CaIrCoSi2 (F222)

CaIrCoSi2 was built from CaIrCoSi2 (I-4m2) by rearranging the Co and Ir atoms into a pattern of space group F222.

How was it computed?
r2SCAN: meta-GGA DFT (VASP), gave the structure
PBEsol: plane-wave DFT (VASP), relaxed for itself
MACE-MPA-0: machine-learned potential, relaxed for itself
optPBE-vdW: plane-wave DFT (VASP), at the r2SCAN geometry

Computing times, on virtual CPUs of a shared Intel Xeon server
Method | k-points | One run
r2SCAN (VASP) | 7×7×7 | not given
PBEsol (VASP) | 7×7×7 | not given
optPBE-vdW (VASP) | 7×7×7 | not given
MACE-MPA-0 | n/a | under 1 s on 1 CPU
PBEsol+DMFT (w2dynamics) | 8×8×8 | 12 min on 16 CPUs
One run is the wall time to compute the 15-atom cell from scratch, at fixed geometry with those k-points, plus any analysis of its bands, orbitals and charges, which differs between methods. DMFT's k-points and times are for primitive cells, which can have fewer atoms, and one run covers its bands and all the iterations of its loop.

The properties listed below are for a state with no moment on Co. optPBE-vdW is a nonlocal van der Waals functional whose exchange was fitted to molecular dimers. The density of states is a broadened average over interpolated bands, and can be 20% or more from the value at the Fermi level itself.

Where are the atoms?
data_CaIrCoSi2
_symmetry_space_group_name_H-M 'F222'
_symmetry_Int_Tables_number 22
_cell_length_a 5.624
_cell_length_b 9.95
_cell_length_c 16.961
_cell_angle_alpha 90
_cell_angle_beta 90
_cell_angle_gamma 90
loop_
_atom_site_label
_atom_site_fract_x
_atom_site_fract_y
_atom_site_fract_z
Si1 0.0143 0.1298 0.1664
Si2 0 0.3723 0
Ca1 0 0 0.3329
Ca2 0 0 0
Co1 0.25 0.25 0.0829
Ir1 0.25 0.25 0.75
Ir2 0.25 0.25 0.5829
Co2 0.25 0.25 0.25

What is known of its stability?
At 0 K, MACE-MPA-0 finds no imaginary vibration in a supercell of 60 atoms.

What does the calculation predict?
Property | r2SCAN | PBEsol | MACE-MPA-0 | optPBE-vdW
Formation energy (eV/atom) | −0.794 | −0.816 | −0.775 | n/a
Volume per atom (Å³) | 15.82 | 15.55 | 16.03 | n/a
Bulk modulus (GPa) | n/a | n/a | 114 | n/a
Density of states within 0.4 eV of E_F (states/eV per atom) | 0.37 | 0.42 | n/a | 0.42

It has no band gap in r2SCAN, and the states at the Fermi level are mainly Co d and Ir d. Dynamical mean-field theory (PBEsol+DMFT in w2dynamics; U = 7.3 eV and J = 0.88 eV on Co d) describes the paramagnet at 600 K. Such results depend on U and J. The paramagnet is a Fermi liquid. It has a mass enhancement of 1.1 and no large unscreened d moment.